Crystal record: Th3Te3H3IBr2 (Cm)

This crystal was derived from ThSeHBr (R3m) by replacing 33.3% of the Br by I in an ordered pattern, then replacing Se by Te.

Our DFT code relaxed the cell in r2SCAN+D3(BJ), with our DFT code's soft PAW datasets, plane waves to 500 eV, Gaussian smearing of 0.02 eV. A copy was also relaxed with the hybrid HSE06+D3(BJ) (our DFT code) and rVV10 (our DFT code).

Computing times, on virtual CPUs of a shared AMD EPYC server
Method | k-points | One run
r2SCAN+D3(BJ) (our DFT code) | 5×5×4 | 2.2 min on 1 CPU
rVV10 (our DFT code) | 5×5×4 | 1.7 min on 1 CPU
r2SCAN+rVV10 (our DFT code) | 5×5×4 | 83 s on 1 CPU
MS0 (VASP) | 5×5×4 | not given
HISS (our DFT code) | 3×3×2 | 1.8 min on 1 CPU
HSE06+D3(BJ) (our DFT code) | 3×3×2 | 2.4 min on 1 CPU
One run is the wall time to compute the 12-atom cell from scratch, at fixed geometry with those k-points, plus any analysis of its bands, orbitals and charges, which differs between methods. Semilocal runs correct the energies, forces and stresses of HSE06+D3(BJ) (our DFT code) for a coarse k-mesh, and a single run's time leaves them out.

Spin-orbit coupling is left out of the properties listed below, though the crystal holds I, Te and Th. The formation energy's elemental references include the Br2 molecule and the I2 molecule. HSE06+D3(BJ) (our DFT code): In tests on layered crystals, this functional made a layer's own lattice about 1% too small, and put the layers about 3% too close. The HSE06+D3(BJ) k-mesh is coarse, which can put its gap about 0.05 eV off.

Band gap (eV): r2SCAN+D3(BJ) gives 2.24, HSE06+D3(BJ) gives 2.51, rVV10 gives 1.80
Formation energy (eV/atom): r2SCAN+D3(BJ) gives −1.442, rVV10 gives −1.281
Volume per atom (Å³): r2SCAN+D3(BJ) gives 27.31, HSE06+D3(BJ) gives 25.42, rVV10 gives 27.62
Bulk modulus (GPa): HSE06+D3(BJ) gives 38, rVV10 gives 32

In r2SCAN+D3(BJ) the gap is indirect; the valence edge is mainly Te p; the conduction edge is mainly Th d and Th f.

At 0 K, r2SCAN+D3(BJ) finds no imaginary vibration at the zone centre.

data_Th3Te3H3IBr2
_symmetry_space_group_name_H-M 'Cm'
_symmetry_Int_Tables_number 8
_cell_length_a 7.15
_cell_length_b 12.383
_cell_length_c 7.771
_cell_angle_alpha 90
_cell_angle_beta 107.73
_cell_angle_gamma 90
loop_
_atom_site_label
_atom_site_fract_x
_atom_site_fract_y
_atom_site_fract_z
H1 0.158 0.1659 0.9763
H2 0.6605 0 0.9768
Te1 0.086 0.3327 0.2616
Te2 0.0863 0 0.2576
I1 0.8976 0 0.6898
Br1 0.4082 0.1666 0.723
Th1 0.3288 0.3323 0.9901
Th2 0.3325 0 0.9903